Relaxed structures: SrZnF4

In SrZnF4, every Zn atom was replaced by Mg, Ca or Cd. Each began in the structure of SrZnF4, and the atoms and the lattice relaxed within its symmetry.

SrZnF4 (I41/a), relaxed in vdW-DF2 (VASP):
{"group": "I4_1/a", "origin": 2, "cell": {"a": 5.578, "c": 11.932}, "sites": [["F", "16f", 0.1618, 0.4921, 0.7909], ["Sr", "4b", 0, 0.25, 0.625], ["Zn", "4a", 0, 0.25, 0.125]]}

SrZnF4 (I41/a), relaxed in HISS (our DFT code):
{"group": "I4_1/a", "origin": 2, "cell": {"a": 5.456, "c": 11.671}, "sites": [["F", "16f", 0.161, 0.4946, 0.7911], ["Sr", "4b", 0, 0.25, 0.625], ["Zn", "4a", 0, 0.25, 0.125]]}

SrZnF4 (I41/a), relaxed in HSE06 (our DFT code):
{"group": "I4_1/a", "origin": 2, "cell": {"a": 5.48, "c": 11.746}, "sites": [["F", "16f", 0.1603, 0.4931, 0.7917], ["Sr", "4b", 0, 0.25, 0.625], ["Zn", "4a", 0, 0.25, 0.125]]}

SrMgF4 (I41/a), relaxed in vdW-DF2 (VASP):
{"group": "I4_1/a", "origin": 2, "cell": {"a": 5.522, "c": 11.808}, "sites": [["F", "16f", 0.1612, 0.0009, 0.2091], ["Mg", "4a", 0, 0.25, 0.125], ["Sr", "4b", 0, 0.25, 0.625]]}

SrMgF4 (I41/a), relaxed in r2SCAN (our DFT code):
{"group": "I4_1/a", "origin": 2, "cell": {"a": 5.425, "c": 11.521}, "sites": [["F", "16f", 0.1663, 0.0027, 0.211], ["Mg", "4a", 0, 0.25, 0.125], ["Sr", "4b", 0, 0.25, 0.625]]}

SrMgF4 (I41/a), relaxed in HISS (our DFT code):
{"group": "I4_1/a", "origin": 2, "cell": {"a": 5.433, "c": 11.548}, "sites": [["F", "16f", 0.1643, 0.0011, 0.2099], ["Mg", "4a", 0, 0.25, 0.125], ["Sr", "4b", 0, 0.25, 0.625]]}

SrMgF4 (I41/a), relaxed in HSE06 (our DFT code):
{"group": "I4_1/a", "origin": 2, "cell": {"a": 5.447, "c": 11.621}, "sites": [["F", "16f", 0.1624, 0.0002, 0.2091], ["Mg", "4a", 0, 0.25, 0.125], ["Sr", "4b", 0, 0.25, 0.625]]}

SrCaF4 (I41/amd), relaxed in PBEsol (our DFT code):
{"group": "I4_1/amd", "origin": 2, "cell": {"a": 5.602, "c": 11.146}, "sites": [["Ca", "4b", 0, 0.25, 0.375], ["F", "16f", 0.2367, 0, 0.5], ["Sr", "4a", 0, 0.25, 0.875]]}

SrCaF4 (I41/amd), relaxed in vdW-DF2 (VASP):
{"group": "I4_1/amd", "origin": 2, "cell": {"a": 5.746, "c": 11.424}, "sites": [["Ca", "4b", 0, 0.25, 0.375], ["F", "16f", 0.2361, 0, 0.5], ["Sr", "4a", 0, 0.25, 0.875]]}

SrCaF4 (I41/amd), relaxed in r2SCAN (our DFT code):
{"group": "I4_1/amd", "origin": 2, "cell": {"a": 5.629, "c": 11.192}, "sites": [["Ca", "4b", 0, 0.25, 0.375], ["F", "16f", 0.2362, 0, 0.5], ["Sr", "4a", 0, 0.25, 0.875]]}

SrCaF4 (I41/amd), relaxed in HISS (our DFT code):
{"group": "I4_1/amd", "origin": 2, "cell": {"a": 5.632, "c": 11.206}, "sites": [["Ca", "4b", 0, 0.25, 0.375], ["F", "16f", 0.237, 0, 0.5], ["Sr", "4a", 0, 0.25, 0.875]]}

SrCdF4 (I41/a), relaxed in vdW-DF2 (VASP):
{"group": "I4_1/a", "origin": 2, "cell": {"a": 5.755, "c": 11.552}, "sites": [["Cd", "4a", 0, 0.25, 0.125], ["F", "16f", 0.2279, 0.009, 0.2377], ["Sr", "4b", 0, 0.25, 0.625]]}

SrCdF4 (I41/a), relaxed in HISS (our DFT code):
{"group": "I4_1/a", "origin": 2, "cell": {"a": 5.617, "c": 11.284}, "sites": [["Cd", "4a", 0, 0.25, 0.125], ["F", "16f", 0.2232, 0.0103, 0.2354], ["Sr", "4b", 0, 0.25, 0.625]]}

SrCdF4 (I41/a), relaxed in HSE06 (our DFT code):
{"group": "I4_1/a", "origin": 2, "cell": {"a": 5.651, "c": 11.415}, "sites": [["Cd", "4a", 0, 0.25, 0.125], ["F", "16f", 0.2175, 0.0069, 0.2323], ["Sr", "4b", 0, 0.25, 0.625]]}

SrCdF4 (I41/a), held on the lattice of SrZnF4, relaxed in vdW-DF2 (VASP):
{"group": "I4_1/a", "origin": 2, "cell": {"a": 5.578, "c": 11.932}, "sites": [["Cd", "4a", 0, 0.25, 0.125], ["F", "16f", 0.2277, 0.0084, 0.2382], ["Sr", "4b", 0, 0.25, 0.625]]}

SrCdF4 (I41/a), held on the lattice of SrZnF4, relaxed in r2SCAN (our DFT code):
{"group": "I4_1/a", "origin": 2, "cell": {"a": 5.444, "c": 11.635}, "sites": [["Cd", "4a", 0, 0.25, 0.125], ["F", "16f", 0.2322, 0.0123, 0.2405], ["Sr", "4b", 0, 0.25, 0.625]]}

SrCdF4 (I41/a), held on the lattice of SrZnF4, relaxed in HISS (our DFT code):
{"group": "I4_1/a", "origin": 2, "cell": {"a": 5.456, "c": 11.671}, "sites": [["Cd", "4a", 0, 0.25, 0.125], ["F", "16f", 0.2226, 0.0092, 0.2355], ["Sr", "4b", 0, 0.25, 0.625]]}

SrCdF4 (I41/a), held on the lattice of SrZnF4, relaxed in HSE06 (our DFT code):
{"group": "I4_1/a", "origin": 2, "cell": {"a": 5.481, "c": 11.746}, "sites": [["Cd", "4a", 0, 0.25, 0.125], ["F", "16f", 0.2193, 0.0071, 0.2336], ["Sr", "4b", 0, 0.25, 0.625]]}
